Crystal record: Sr2Mg2SiSn (P21/m)

Sr2Mg2SiSn was derived from Sr2Mg2SiGe (P4mm) by rearranging the Si and Ge atoms into a pattern of space group P21/m, then replacing Ge by Sn.

Method
We optimised the atoms and lattice with plane-wave r2SCAN in our DFT code, keeping the symmetry. For comparison we relaxed it with PBEsol (our DFT code) and the machine-learned potential PET-OMAD-S.

Computing times, on virtual CPUs of a shared AMD EPYC server
Method | k-points | One run
r2SCAN (our DFT code) | 4×7×4 | 2.3 min on 1 CPU
r2SCAN (VASP) | 4×7×4 | not given
PBEsol (our DFT code) | 4×7×4 | 93 s on 1 CPU
LAK (VASP) | 4×7×4 | not given
HSE06 (our DFT code) | 4×7×4 | 2.4 min on 6 CPUs
PET-OMAD-S | n/a | under 1 s on 1 CPU
One run is the wall time to compute the 12-atom cell from scratch, at fixed geometry with those k-points, plus any analysis of its bands, orbitals and charges, which differs between methods.

Structure
The crystal is monoclinic (P21/m). Its primitive cell in extended XYZ format, in Å:
12
Lattice="0 -4.6592 7.7676 -4.6532 0 0 0 -4.6571 -7.7663" pbc="T T T"
Mg -2.327 -4.608 -2.642
Mg -2.327 -4.716 5.163
Mg 0 -2.378 -2.616
Mg 0 -6.93 -2.654
Si -2.327 -2.332 -0.979
Si 0 -4.654 -4.279
Sn -2.327 -6.99 -0.856
Sn 0 -4.656 3.365
Sr 0 -0.075 -0.003
Sr 0 -4.585 -0.02
Sr -2.327 -7.06 2.529
Sr -2.327 -2.255 2.511

Stability
At 0 K, PET-OMAD-S finds no imaginary vibration in a supercell of 24 atoms.

Properties
Method | Formation energy (eV/atom) | Volume per atom (Å³) | Bulk modulus (GPa)
r2SCAN | −0.560 | 28.06 | n/a
PBEsol | −0.506 | 27.28 | n/a
PET-OMAD-S | −0.506 | 27.20 | 38

It has no band gap in r2SCAN. It has none in HSE06 either. OFR2 in the program VASP has no result, as it failed a test of convergence.